Tetragonal LaRu2B2 from first principles

LaRu2B2 was derived from LaRu2Ga2 (I4/mmm) by replacing Ga by B.

Method
Structure relaxed by r2SCAN in our DFT code. Relaxed separately: the hybrid HSE06 (our DFT code).

Computing times, on virtual CPUs of a shared AMD EPYC server
Method | k-points | One run
r2SCAN (our DFT code) | 11×11×11 | 44 s on 1 CPU
r2SCAN+SOC (our DFT code) | 11×11×11 | 70 s on 1 CPU
rMS-RPBEl (VASP) | 11×11×11 | not given
HSE06 (our DFT code) | 9×9×9 | 26 s on 6 CPUs
PBEsol+DMFT (w2dynamics) | 10×10×10 | not given
One run is the wall time to compute the 5-atom cell from scratch, at fixed geometry with those k-points, plus any analysis of its bands, orbitals and charges, which differs between methods. DMFT's k-points and times are for primitive cells, which can have fewer atoms, and one run covers its bands and all the iterations of its loop.

The plasma energy is the unscreened one, from the bands' slopes on the Fermi surface, which was sampled on a fine grid of its own, and not on the k-mesh. It is not the plasmon's energy, which is shifted by transitions between bands. Among metals that have been measured, Drude fits to optical data mostly come within 10% of such values for simple and noble metals. They are up to about 40% lower for transition metals and their compounds, and lower still for strongly correlated ones. The mean over directions is a root mean square, and can be far from the value in any one direction: here the values in the basal plane and along c differ by a factor of up to 1.8. The product ρλ of resistivity and mean free path follows from the Fermi surface alone, which was sampled on a fine grid of its own, and not on the k-mesh. It assumes one mean free path λ for all electrons, and gives neither ρ nor λ by itself. The smaller it is, the less resistivity a thin film's or wire's surfaces add. As a guide to real films it is rough: among metals that have been measured, fits to resistivity against thickness match it for some, and are larger for most, at times tenfold. The mean over directions is a harmonic one, and can be far from the value in any one direction: here the values in the basal plane and along c differ by a factor of up to 3.2. HSE06 tends to make a metal's bands too wide and its moments too large, so a GGA is often nearer to measurement.

Structure
{"space_group": "I4/mmm (No. 139)", "abc_angstrom": [4.032, 4.032, 9.894], "angles": [90, 90, 90], "sites": [["B", "4e", 0, 0, 0.3123], ["Ru", "4d", 0, 0.5, 0.25], ["La", "2a", 0, 0, 0]]}

Properties
Property | Method and value
Formation energy (eV/atom) | r2SCAN gives −0.533, HSE06 gives −0.608
Volume per atom (Å³) | r2SCAN gives 16.08, HSE06 gives 15.96
Drude plasma energy (mean over directions), in eV | r2SCAN gives 3.62
Resistivity times mean free path, ρλ (mean over directions), in 10⁻¹⁶ Ω m² | r2SCAN gives 17.2

It has no band gap in r2SCAN, and the states at the Fermi level are mainly Ru d, La d and B p. It has none in HSE06 either. Dynamical mean-field theory (PBEsol+DMFT in w2dynamics; U = 4.7 eV and J = 0.62 eV on Ru d; no 4f states) describes the paramagnet at 600 K. Such results depend on U and J. The paramagnet is a Fermi liquid. It has a mass enhancement of 1.1 and no large unscreened d moment.

Experiment
A sample of this composition has been made, with a cell that fits F222 (Lei and Hosono, 2013).

Stability
At 0 K, PBEsol in our DFT code finds it unstable against strain, though HSE06 finds no imaginary vibration at the zone centre.